Y5InTe4 (I4/m)

The starting structure is a calculated one from the Alexandria database (agm006088384).

Method
We optimised the atoms and lattice with plane-wave r2SCAN in our DFT code, keeping the symmetry. We then ran mTASK (VASP) on the result. For comparison we relaxed it with PBEsol (our DFT code) and the machine-learned potential PET-OMAD-S.

Computing times, on virtual CPUs of a shared AMD EPYC server
Method | k-points | One run
r2SCAN (our DFT code) | 6×6×6 | 64 s on 1 CPU
r2SCAN (VASP) | 6×6×6 | not given
PBEsol (our DFT code) | 6×6×6 | 56 s on 1 CPU
r2SCAN+SOC (our DFT code) | 6×6×6 | 56 s on 4 CPUs
mTASK (VASP) | 6×6×6 | not given
HSE06 (our DFT code) | 6×6×6 | 57 s on 12 CPUs
HISS (our DFT code) | 6×6×6 | 44 s on 12 CPUs
PET-OMAD-S | n/a | under 1 s on 1 CPU
One run is the wall time to compute the 10-atom cell from scratch, at fixed geometry with those k-points, plus any analysis of its bands, orbitals and charges, which differs between methods.

mTASK is a more strongly nonlocal form of the meta-GGA TASK, made for the gaps of low-dimensional materials. The density of states is a broadened average over interpolated bands, and can be 20% or more from the value at the Fermi level itself.

Properties
Formation energy (eV/atom): r2SCAN gives −1.413, PBEsol gives −1.235, PET-OMAD-S gives −1.246
Volume per atom (Å³): r2SCAN gives 29.68, PBEsol gives 28.33, PET-OMAD-S gives 28.18
Bulk modulus (GPa): PBEsol gives 64, PET-OMAD-S gives 58
Density of states at E_F (states/eV per atom): r2SCAN gives 0.39, PBEsol gives 0.42, mTASK gives 0.32
Shear modulus (GPa): PBEsol gives 33, PET-OMAD-S gives 28
Debye temperature from elasticity (K): PBEsol gives 249, PET-OMAD-S gives 231
Highest phonon at Γ (cm⁻¹): PBEsol gives 177, PET-OMAD-S gives 180

It has no band gap in r2SCAN, and the states at the Fermi level are mainly Y d. It has none in HSE06 or HISS either.

Stability
At 0 K, PBEsol finds no imaginary vibration at the zone centre.

Structure
{"space_group": "I4/m (No. 87)", "abc_angstrom": [9.804, 9.804, 6.175], "angles": [90, 90, 90], "sites": [["Y", "2a", 0, 0, 0], ["Y", "8h", 0.2109, 0.4023, 0], ["In", "2b", 0, 0, 0.5], ["Te", "8h", 0.3029, 0.0961, 0]]}